Relaxed structures: In2Al5As4Sb3

In In2Al5As4Sb3, every Sb atom was replaced by P or Bi. Each began in the structure of In2Al5As4Sb3, and the atoms and the lattice relaxed within its symmetry.

In2Al5As4Sb3 (R3m), relaxed in HSE06 (our DFT code):
{"group": "R3m", "cell": {"a": 4.244, "c": 73.0}, "sites": [["Al", "3a", 0, 0, 0.0014], ["Al", "3a", 0, 0, 0.1385], ["Al", "3a", 0, 0, 0.2909], ["Al", "3a", 0, 0, 0.4281], ["Al", "3a", 0, 0, 0.7176], ["As", "3a", 0, 0, 0.1721], ["As", "3a", 0, 0, 0.3247], ["As", "3a", 0, 0, 0.4619], ["As", "3a", 0, 0, 0.7514], ["In", "3a", 0, 0, 0.5728], ["In", "3a", 0, 0, 0.8515], ["Sb", "3a", 0, 0, 0.0379], ["Sb", "3a", 0, 0, 0.6112], ["Sb", "3a", 0, 0, 0.8899]]}

In2Al5As4Sb3 (R3m), relaxed in revPBE0+SOC (our DFT code):
{"group": "R3m", "cell": {"a": 4.258, "c": 73.303}, "sites": [["Al", "3a", 0, 0, 0.0014], ["Al", "3a", 0, 0, 0.1386], ["Al", "3a", 0, 0, 0.2909], ["Al", "3a", 0, 0, 0.4281], ["Al", "3a", 0, 0, 0.7176], ["As", "3a", 0, 0, 0.1721], ["As", "3a", 0, 0, 0.3247], ["As", "3a", 0, 0, 0.4619], ["As", "3a", 0, 0, 0.7514], ["In", "3a", 0, 0, 0.5728], ["In", "3a", 0, 0, 0.8515], ["Sb", "3a", 0, 0, 0.0379], ["Sb", "3a", 0, 0, 0.6112], ["Sb", "3a", 0, 0, 0.89]]}

In2Al5As4Sb3 (R3m), relaxed in LDA (CP2K):
{"group": "R3m", "cell": {"a": 4.203, "c": 72.229}, "sites": [["Al", "3a", 0, 0, 0.0014], ["Al", "3a", 0, 0, 0.1385], ["Al", "3a", 0, 0, 0.2909], ["Al", "3a", 0, 0, 0.428], ["Al", "3a", 0, 0, 0.7175], ["As", "3a", 0, 0, 0.1721], ["As", "3a", 0, 0, 0.3247], ["As", "3a", 0, 0, 0.4619], ["As", "3a", 0, 0, 0.7514], ["In", "3a", 0, 0, 0.573], ["In", "3a", 0, 0, 0.8515], ["Sb", "3a", 0, 0, 0.0378], ["Sb", "3a", 0, 0, 0.6113], ["Sb", "3a", 0, 0, 0.89]]}

In2Al5As4P3 (R3m), relaxed in revPBE0+SOC (our DFT code):
{"group": "R3m", "cell": {"a": 4.05, "c": 69.707}, "sites": [["Al", "3a", 0, 0, 0.2872], ["Al", "3a", 0, 0, 0.5734], ["Al", "3a", 0, 0, 0.7123], ["Al", "3a", 0, 0, 0.8596], ["Al", "3a", 0, 0, 0.9984], ["As", "3a", 0, 0, 0.2518], ["As", "3a", 0, 0, 0.5379], ["As", "3a", 0, 0, 0.6768], ["As", "3a", 0, 0, 0.8244], ["In", "3a", 0, 0, 0.1427], ["In", "3a", 0, 0, 0.4261], ["P", "3a", 0, 0, 0.1061], ["P", "3a", 0, 0, 0.3892], ["P", "3a", 0, 0, 0.9642]]}

In2Al5As4P3 (R3m), relaxed in LDA (CP2K):
{"group": "R3m", "cell": {"a": 4.0, "c": 68.805}, "sites": [["Al", "3a", 0, 0, 0.0015], ["Al", "3a", 0, 0, 0.1404], ["Al", "3a", 0, 0, 0.2877], ["Al", "3a", 0, 0, 0.4266], ["Al", "3a", 0, 0, 0.7128], ["As", "3a", 0, 0, 0.1755], ["As", "3a", 0, 0, 0.3231], ["As", "3a", 0, 0, 0.4621], ["As", "3a", 0, 0, 0.7483], ["In", "3a", 0, 0, 0.574], ["In", "3a", 0, 0, 0.8574], ["P", "3a", 0, 0, 0.0358], ["P", "3a", 0, 0, 0.6109], ["P", "3a", 0, 0, 0.8939]]}

In2Al5As4Bi3 (R3m), relaxed in HSE06 (our DFT code):
{"group": "R3m", "cell": {"a": 4.293, "c": 74.098}, "sites": [["Al", "3a", 0, 0, 0.0015], ["Al", "3a", 0, 0, 0.1378], ["Al", "3a", 0, 0, 0.292], ["Al", "3a", 0, 0, 0.4284], ["Al", "3a", 0, 0, 0.7188], ["As", "3a", 0, 0, 0.171], ["As", "3a", 0, 0, 0.3253], ["As", "3a", 0, 0, 0.4617], ["As", "3a", 0, 0, 0.7521], ["Bi", "3a", 0, 0, 0.0384], ["Bi", "3a", 0, 0, 0.6115], ["Bi", "3a", 0, 0, 0.8888], ["In", "3a", 0, 0, 0.5728], ["In", "3a", 0, 0, 0.8498]]}

In2Al5As4Bi3 (R3m), relaxed in revPBE0+SOC (our DFT code):
{"group": "R3m", "cell": {"a": 4.302, "c": 74.721}, "sites": [["Al", "3a", 0, 0, 0.0018], ["Al", "3a", 0, 0, 0.1377], ["Al", "3a", 0, 0, 0.2922], ["Al", "3a", 0, 0, 0.4283], ["Al", "3a", 0, 0, 0.7189], ["As", "3a", 0, 0, 0.1708], ["As", "3a", 0, 0, 0.3254], ["As", "3a", 0, 0, 0.4615], ["As", "3a", 0, 0, 0.752], ["Bi", "3a", 0, 0, 0.0385], ["Bi", "3a", 0, 0, 0.6117], ["Bi", "3a", 0, 0, 0.8886], ["In", "3a", 0, 0, 0.573], ["In", "3a", 0, 0, 0.8495]]}

In2Al5As4Bi3 (R3m), relaxed in LDA (CP2K):
{"group": "R3m", "cell": {"a": 4.25, "c": 73.217}, "sites": [["Al", "3a", 0, 0, 0.2813], ["Al", "3a", 0, 0, 0.5717], ["Al", "3a", 0, 0, 0.7081], ["Al", "3a", 0, 0, 0.8623], ["Al", "3a", 0, 0, 0.9984], ["As", "3a", 0, 0, 0.2479], ["As", "3a", 0, 0, 0.5383], ["As", "3a", 0, 0, 0.6747], ["As", "3a", 0, 0, 0.8289], ["Bi", "3a", 0, 0, 0.1112], ["Bi", "3a", 0, 0, 0.3884], ["Bi", "3a", 0, 0, 0.9616], ["In", "3a", 0, 0, 0.1503], ["In", "3a", 0, 0, 0.427]]}

In2Al5As4Bi3 (R3m), held on the lattice of In2Al5As4Sb3, relaxed in HSE06 (our DFT code):
{"group": "R3m", "cell": {"a": 4.243, "c": 72.999}, "sites": [["Al", "3a", 0, 0, 0.2812], ["Al", "3a", 0, 0, 0.5717], ["Al", "3a", 0, 0, 0.7079], ["Al", "3a", 0, 0, 0.8623], ["Al", "3a", 0, 0, 0.9985], ["As", "3a", 0, 0, 0.2478], ["As", "3a", 0, 0, 0.5383], ["As", "3a", 0, 0, 0.6745], ["As", "3a", 0, 0, 0.829], ["Bi", "3a", 0, 0, 0.1113], ["Bi", "3a", 0, 0, 0.3884], ["Bi", "3a", 0, 0, 0.9617], ["In", "3a", 0, 0, 0.1503], ["In", "3a", 0, 0, 0.4271]]}

In2Al5As4Bi3 (R3m), held on the lattice of In2Al5As4Sb3, relaxed in revPBE0+SOC (our DFT code):
{"group": "R3m", "cell": {"a": 4.258, "c": 73.3}, "sites": [["Al", "3a", 0, 0, 0.2812], ["Al", "3a", 0, 0, 0.5718], ["Al", "3a", 0, 0, 0.7078], ["Al", "3a", 0, 0, 0.8625], ["Al", "3a", 0, 0, 0.9984], ["As", "3a", 0, 0, 0.2479], ["As", "3a", 0, 0, 0.5383], ["As", "3a", 0, 0, 0.6744], ["As", "3a", 0, 0, 0.8291], ["Bi", "3a", 0, 0, 0.1114], ["Bi", "3a", 0, 0, 0.3882], ["Bi", "3a", 0, 0, 0.9616], ["In", "3a", 0, 0, 0.1505], ["In", "3a", 0, 0, 0.4269]]}

In2Al5As4Bi3 (R3m), held on the lattice of In2Al5As4Sb3, relaxed in LDA (CP2K):
{"group": "R3m", "cell": {"a": 4.203, "c": 72.228}, "sites": [["Al", "3a", 0, 0, 0.2812], ["Al", "3a", 0, 0, 0.5718], ["Al", "3a", 0, 0, 0.708], ["Al", "3a", 0, 0, 0.8625], ["Al", "3a", 0, 0, 0.9985], ["As", "3a", 0, 0, 0.2478], ["As", "3a", 0, 0, 0.5382], ["As", "3a", 0, 0, 0.6745], ["As", "3a", 0, 0, 0.829], ["Bi", "3a", 0, 0, 0.1113], ["Bi", "3a", 0, 0, 0.3883], ["Bi", "3a", 0, 0, 0.9616], ["In", "3a", 0, 0, 0.1503], ["In", "3a", 0, 0, 0.427]]}
